Crystal record: Nb4Cr4CN3 (Amm2)

The starting structure is that of NbCrN (P4/nmm), with 1/4 of the N replaced by C in one ordered arrangement.

We optimised the atoms and lattice with plane-wave PBEsol in VASP, keeping the symmetry. For comparison we relaxed it with the machine-learned potential SevenNet-0 and rSCAN (VASP).

Computing times, on virtual CPUs of a shared server
Method | k-points | One run
PBEsol (VASP) | 11×6×6 | 3.1 min on 4 CPUs
rSCAN (VASP) | 11×6×6 | 3.4 min on 8 CPUs
SevenNet-0 | n/a | under 1 s on 1 CPU
One run is the wall time to compute the 12-atom cell from scratch, at fixed geometry with those k-points, plus any analysis of its bands, orbitals and charges, which differs between methods.

The properties listed below are for a state with no moment on Cr. The formation energy's elemental references include diamond-cubic C. The density of states is a broadened average over interpolated bands, and can be 20% or more from the value at the Fermi level itself. The k-mesh alone can make changes of about 3% in the density of states, so its trend here is hardly resolved.

data_Nb4Cr4CN3
_symmetry_space_group_name_H-M 'Amm2'
_symmetry_Int_Tables_number 38
_cell_length_a 3.015
_cell_length_b 6.028
_cell_length_c 14.509
_cell_angle_alpha 90
_cell_angle_beta 90
_cell_angle_gamma 90
loop_
_atom_site_label
_atom_site_fract_x
_atom_site_fract_y
_atom_site_fract_z
C1 0.5 0 0.0709
N1 0 0.2485 0.4289
N2 0.5 0 0.5693
Cr1 0 0.251 0.2918
Cr2 0.5 0 0.7077
Cr3 0.5 0 0.2094
Nb1 0.5 0 0.9159
Nb2 0 0.2478 0.0861
Nb3 0.5 0 0.4131

Property | Method and value
Formation energy (eV/atom) | PBEsol gives −0.792, SevenNet-0 gives −0.688
Volume per atom (Å³) | PBEsol gives 10.98, SevenNet-0 gives 11.36, rSCAN gives 11.32
Bulk modulus (GPa) | SevenNet-0 gives 275
Density of states within 0.4 eV of E_F (states/eV per atom) | PBEsol gives 0.42, rSCAN gives 0.39

It has no band gap in PBEsol, and the states at the Fermi level are mainly Cr d and Nb d.

At 0 K, SevenNet-0 finds it unstable, with imaginary vibration in a supercell of 48 atoms (down to 45i cm⁻¹).